Relaxed structures: AlB2N3

A uniaxial stress strained AlB2N3 along [100]. Positive strain is tensile. Indices refer to the conventional cell of the ordered crystal (Cm). The atoms and the rest of the lattice relaxed, so that the only stress is the imposed one.

AlB2N3 (Cm), relaxed in r2SCAN+rVV10 (VASP):
{"group": "Cm", "cell": {"a": 5.728, "b": 2.629, "c": 7.0, "beta": 102.4}, "sites": [["Al", "2a", 0.2614, 0, 0.687], ["B", "2a", 0.0412, 0, 0.0064], ["B", "2a", 0.1422, 0.5, 0.3221], ["N", "2a", 0.0747, 0.5, 0.1067], ["N", "2a", 0.1749, 0, 0.4205], ["N", "2a", 0.4758, 0.5, 0.7898]]}

AlB2N3 (Cm), relaxed in SCAN+rVV10 (VASP):
{"group": "Cm", "cell": {"a": 5.727, "b": 2.624, "c": 6.983, "beta": 102.15}, "sites": [["Al", "2a", 0.2631, 0, 0.687], ["B", "2a", 0.0405, 0, 0.0064], ["B", "2a", 0.1415, 0.5, 0.3219], ["N", "2a", 0.0732, 0.5, 0.1068], ["N", "2a", 0.1751, 0, 0.4204], ["N", "2a", 0.477, 0.5, 0.79]]}

AlB2N3 (Cm), relaxed in vdW-DF-cx (SIESTA):
{"group": "Cm", "cell": {"a": 5.717, "b": 2.651, "c": 7.033, "beta": 101.37}, "sites": [["Al", "2a", 0.2617, 0, 0.6864], ["B", "2a", 0.0384, 0, 0.0069], ["B", "2a", 0.1432, 0.5, 0.3219], ["N", "2a", 0.0734, 0.5, 0.1069], ["N", "2a", 0.1791, 0, 0.42], ["N", "2a", 0.4746, 0.5, 0.7904]]}

AlB2N3 (Cm), -1% uniaxial strain along [100], relaxed in r2SCAN+rVV10 (VASP):
{"group": "Cm", "cell": {"a": 5.671, "b": 2.631, "c": 7.008, "beta": 102.48}, "sites": [["Al", "2a", 0.2611, 0, 0.6866], ["B", "2a", 0.0415, 0, 0.0066], ["B", "2a", 0.142, 0.5, 0.322], ["N", "2a", 0.0749, 0.5, 0.1068], ["N", "2a", 0.1746, 0, 0.4203], ["N", "2a", 0.476, 0.5, 0.7902]]}

AlB2N3 (Cm), -1% uniaxial strain along [100], relaxed in rev-vdW-DF2 (VASP):
{"group": "Cm", "cell": {"a": 5.696, "b": 2.64, "c": 7.033, "beta": 102.15}, "sites": [["Al", "2a", 0.2611, 0, 0.6864], ["B", "2a", 0.0408, 0, 0.0069], ["B", "2a", 0.1424, 0.5, 0.3217], ["N", "2a", 0.0748, 0.5, 0.1069], ["N", "2a", 0.1756, 0, 0.4196], ["N", "2a", 0.4756, 0.5, 0.791]]}

AlB2N3 (Cm), -1% uniaxial strain along [100], relaxed in SCAN+rVV10 (VASP):
{"group": "Cm", "cell": {"a": 5.669, "b": 2.626, "c": 6.993, "beta": 102.3}, "sites": [["Al", "2a", 0.2628, 0, 0.6866], ["B", "2a", 0.0411, 0, 0.0066], ["B", "2a", 0.1411, 0.5, 0.3218], ["N", "2a", 0.0736, 0.5, 0.1068], ["N", "2a", 0.1743, 0, 0.4202], ["N", "2a", 0.4774, 0.5, 0.7904]]}

AlB2N3 (Cm), -1% uniaxial strain along [100], relaxed in vdW-DF-cx (SIESTA):
{"group": "Cm", "cell": {"a": 5.66, "b": 2.652, "c": 7.034, "beta": 101.24}, "sites": [["Al", "2a", 0.2616, 0, 0.6859], ["B", "2a", 0.0381, 0, 0.0072], ["B", "2a", 0.1433, 0.5, 0.3218], ["N", "2a", 0.0735, 0.5, 0.1069], ["N", "2a", 0.1796, 0, 0.4197], ["N", "2a", 0.4743, 0.5, 0.7909]]}

AlB2N3 (Cm), -2% uniaxial strain along [100], relaxed in r2SCAN+rVV10 (VASP):
{"group": "Cm", "cell": {"a": 5.614, "b": 2.632, "c": 7.017, "beta": 102.6}, "sites": [["Al", "2a", 0.2608, 0, 0.6861], ["B", "2a", 0.042, 0, 0.0068], ["B", "2a", 0.1419, 0.5, 0.3219], ["N", "2a", 0.0752, 0.5, 0.1068], ["N", "2a", 0.1742, 0, 0.4201], ["N", "2a", 0.4762, 0.5, 0.7907]]}

AlB2N3 (Cm), -2% uniaxial strain along [100], relaxed in rev-vdW-DF2 (VASP):
{"group": "Cm", "cell": {"a": 5.638, "b": 2.642, "c": 7.039, "beta": 102.19}, "sites": [["Al", "2a", 0.2608, 0, 0.6859], ["B", "2a", 0.041, 0, 0.0071], ["B", "2a", 0.1423, 0.5, 0.3216], ["N", "2a", 0.075, 0.5, 0.107], ["N", "2a", 0.1755, 0, 0.4194], ["N", "2a", 0.4757, 0.5, 0.7914]]}

AlB2N3 (Cm), -2% uniaxial strain along [100], relaxed in SCAN+rVV10 (VASP):
{"group": "Cm", "cell": {"a": 5.612, "b": 2.627, "c": 7.005, "beta": 102.52}, "sites": [["Al", "2a", 0.2623, 0, 0.6862], ["B", "2a", 0.042, 0, 0.0068], ["B", "2a", 0.1408, 0.5, 0.3217], ["N", "2a", 0.0742, 0.5, 0.1069], ["N", "2a", 0.1732, 0, 0.42], ["N", "2a", 0.4777, 0.5, 0.7909]]}

AlB2N3 (Cm), -2% uniaxial strain along [100], relaxed in vdW-DF-cx (SIESTA):
{"group": "Cm", "cell": {"a": 5.602, "b": 2.654, "c": 7.03, "beta": 100.96}, "sites": [["Al", "2a", 0.2615, 0, 0.6855], ["B", "2a", 0.0373, 0, 0.0075], ["B", "2a", 0.1436, 0.5, 0.3216], ["N", "2a", 0.0734, 0.5, 0.107], ["N", "2a", 0.1808, 0, 0.4194], ["N", "2a", 0.4735, 0.5, 0.7914]]}

AlB2N3 (Cm), -3% uniaxial strain along [100], relaxed in r2SCAN+rVV10 (VASP):
{"group": "Cm", "cell": {"a": 5.556, "b": 2.634, "c": 7.031, "beta": 102.9}, "sites": [["Al", "2a", 0.2603, 0, 0.6857], ["B", "2a", 0.0429, 0, 0.0071], ["B", "2a", 0.1416, 0.5, 0.3217], ["N", "2a", 0.0756, 0.5, 0.1069], ["N", "2a", 0.1732, 0, 0.4198], ["N", "2a", 0.4766, 0.5, 0.7912]]}

AlB2N3 (Cm), -3% uniaxial strain along [100], relaxed in rev-vdW-DF2 (VASP):
{"group": "Cm", "cell": {"a": 5.58, "b": 2.644, "c": 7.06, "beta": 102.71}, "sites": [["Al", "2a", 0.2601, 0, 0.6855], ["B", "2a", 0.0425, 0, 0.0073], ["B", "2a", 0.1419, 0.5, 0.3215], ["N", "2a", 0.0757, 0.5, 0.107], ["N", "2a", 0.1738, 0, 0.4192], ["N", "2a", 0.4763, 0.5, 0.7919]]}

AlB2N3 (Cm), -3% uniaxial strain along [100], relaxed in SCAN+rVV10 (VASP):
{"group": "Cm", "cell": {"a": 5.554, "b": 2.629, "c": 7.021, "beta": 102.89}, "sites": [["Al", "2a", 0.2617, 0, 0.6857], ["B", "2a", 0.0432, 0, 0.007], ["B", "2a", 0.1404, 0.5, 0.3216], ["N", "2a", 0.0751, 0.5, 0.1069], ["N", "2a", 0.1717, 0, 0.4198], ["N", "2a", 0.4781, 0.5, 0.7914]]}

AlB2N3 (Cm), -3% uniaxial strain along [100], relaxed in vdW-DF-cx (SIESTA):
{"group": "Cm", "cell": {"a": 5.544, "b": 2.656, "c": 7.034, "beta": 100.91}, "sites": [["Al", "2a", 0.2615, 0, 0.685], ["B", "2a", 0.0371, 0, 0.0077], ["B", "2a", 0.1436, 0.5, 0.3215], ["N", "2a", 0.0735, 0.5, 0.1071], ["N", "2a", 0.1811, 0, 0.4192], ["N", "2a", 0.4733, 0.5, 0.7919]]}

AlB2N3 (Cm), -3% uniaxial strain along [100], other dimensions held, relaxed in r2SCAN+rVV10 (VASP):
{"group": "Cm", "cell": {"a": 5.557, "b": 2.629, "c": 6.991, "beta": 102.05}, "sites": [["Al", "2a", 0.2609, 0, 0.6857], ["B", "2a", 0.0406, 0, 0.0071], ["B", "2a", 0.1425, 0.5, 0.3218], ["N", "2a", 0.0747, 0.5, 0.1069], ["N", "2a", 0.1761, 0, 0.4199], ["N", "2a", 0.4753, 0.5, 0.7911]]}

AlB2N3 (Cm), -3% uniaxial strain along [100], other dimensions held, relaxed in rev-vdW-DF2 (VASP):
{"group": "Cm", "cell": {"a": 5.58, "b": 2.638, "c": 7.017, "beta": 101.77}, "sites": [["Al", "2a", 0.2609, 0, 0.6855], ["B", "2a", 0.0399, 0, 0.0073], ["B", "2a", 0.1428, 0.5, 0.3215], ["N", "2a", 0.0746, 0.5, 0.107], ["N", "2a", 0.177, 0, 0.4192], ["N", "2a", 0.475, 0.5, 0.7918]]}

AlB2N3 (Cm), -3% uniaxial strain along [100], other dimensions held, relaxed in SCAN+rVV10 (VASP):
{"group": "Cm", "cell": {"a": 5.555, "b": 2.624, "c": 6.975, "beta": 101.82}, "sites": [["Al", "2a", 0.2627, 0, 0.6857], ["B", "2a", 0.0402, 0, 0.007], ["B", "2a", 0.1416, 0.5, 0.3216], ["N", "2a", 0.0734, 0.5, 0.107], ["N", "2a", 0.1757, 0, 0.4198], ["N", "2a", 0.4767, 0.5, 0.7912]]}

AlB2N3 (Cm), -3% uniaxial strain along [100], other dimensions held, relaxed in vdW-DF-cx (SIESTA):
{"group": "Cm", "cell": {"a": 5.545, "b": 2.651, "c": 7.022, "beta": 100.92}, "sites": [["Al", "2a", 0.2614, 0, 0.6851], ["B", "2a", 0.0371, 0, 0.0076], ["B", "2a", 0.1437, 0.5, 0.3216], ["N", "2a", 0.0735, 0.5, 0.1071], ["N", "2a", 0.1812, 0, 0.4193], ["N", "2a", 0.4734, 0.5, 0.7918]]}
